Relaxed structures: Sn6SiO8

Shear strain was applied to Sn6SiO8 between [110] and [001]. The strain is the decrease of the right angle between them, in hundredths of a radian. Only the atoms relaxed in the strained cells.

Sn6SiO8 (F-43m), +1.12% shear strain between [110] and [001], relaxed in r2SCAN:
{"group": "Cm", "cell": {"a": 12.62, "b": 7.325, "c": 7.325, "beta": 124.84}, "sites": [["O", "2a", 0.086, 0, 0.3085], ["O", "2a", 0.1218, 0, 0.9329], ["O", "2a", 0.3328, 0.5, 0.1403], ["O", "2a", 0.3482, 0.5, 0.5192], ["O", "4b", 0.1582, 0.3159, 0.164], ["O", "4b", 0.3975, 0.2951, 0.8815], ["Si", "2a", 0.2489, 0.5, 0.2483], ["Sn", "2a", 0.2408, 0, 0.282], ["Sn", "2a", 0.2603, 0.5, 0.7032], ["Sn", "4b", 0.0279, 0.247, 0.7955], ["Sn", "4b", 0.4721, 0.2646, 0.2169]]}

Sn6SiO8 (F-43m), +2.25% shear strain between [110] and [001], relaxed in r2SCAN:
{"group": "Cm", "cell": {"a": 12.552, "b": 7.325, "c": 7.325, "beta": 124.4}, "sites": [["O", "2a", 0.0851, 0, 0.3077], ["O", "2a", 0.1234, 0, 0.9346], ["O", "2a", 0.3316, 0.5, 0.1381], ["O", "2a", 0.3478, 0.5, 0.5177], ["O", "4b", 0.1574, 0.3159, 0.1646], ["O", "4b", 0.3978, 0.2955, 0.8813], ["Si", "2a", 0.2483, 0.5, 0.2485], ["Sn", "2a", 0.2411, 0, 0.2823], ["Sn", "2a", 0.2604, 0.5, 0.7035], ["Sn", "4b", 0.0298, 0.2471, 0.7975], ["Sn", "4b", 0.4712, 0.2644, 0.2152]]}

Sn6SiO8 (F-43m), +3.38% shear strain between [110] and [001], relaxed in r2SCAN:
{"group": "Cm", "cell": {"a": 12.485, "b": 7.325, "c": 7.326, "beta": 123.97}, "sites": [["O", "2a", 0.0843, 0, 0.307], ["O", "2a", 0.125, 0, 0.9361], ["O", "2a", 0.3306, 0.5, 0.1364], ["O", "2a", 0.3472, 0.5, 0.516], ["O", "4b", 0.1566, 0.3159, 0.1648], ["O", "4b", 0.398, 0.2958, 0.8814], ["Si", "2a", 0.2477, 0.5, 0.2486], ["Sn", "2a", 0.2415, 0, 0.2825], ["Sn", "2a", 0.2605, 0.5, 0.704], ["Sn", "4b", 0.0317, 0.2472, 0.7997], ["Sn", "4b", 0.4704, 0.2643, 0.2139]]}
